Monoclinic CuCd2GaSe4 from first principles

The starting structure is that of CdMnTe2 (R3m), with Te replaced by Se and Mn replaced by equal parts of Cu and Ga in one ordered arrangement.

GPAW relaxed the cell in PBE, with GPAW's PBE PAW data sets, plane waves to 550 eV, Gaussian smearing of 0.1 eV. A copy was also relaxed with the machine-learned potential MACE-MPA-0.

Computing times, on virtual CPUs of a shared server
Method | k-points | One run
PBE (GPAW) | 10×10×5 | 3.8 min on 8 CPUs
MACE-MPA-0 | n/a | under 1 s on 1 CPU
One run is the wall time to compute the 8-atom cell from scratch, at fixed geometry with those k-points, plus any analysis of its bands, orbitals and charges, which differs between methods.

The crystal is monoclinic (Cm). Its primitive cell in extended XYZ format, in Å:
8
Lattice="6.9995 -2.0924 0.0381 6.9995 2.0924 0.0381 -1.2518 0 7.1392" pbc="T T T"
Cu 2.562 0 5.462
Ga 10.228 0 1.751
Se 10.097 0 6.694
Se 0.175 0 4.93
Se 3.675 0 3.151
Se 7.779 0 1.419
Cd 12.711 0 7.156
Cd 6.323 0 3.672

Cd has 4 Se at 2.60 to 2.70 Å; Ga has 4 Se at 2.47 to 2.58 Å; Cu has 4 Se at 2.45 to 2.56 Å.

At 0 K, MACE-MPA-0 finds no imaginary vibration in a supercell of 64 atoms.

Property | PBE | MACE-MPA-0
Formation energy (eV/atom) | −0.512 | −0.514
Volume per atom (Å³) | 26.16 | 26.43
Bulk modulus (GPa) | n/a | 44

It has no band gap in PBE.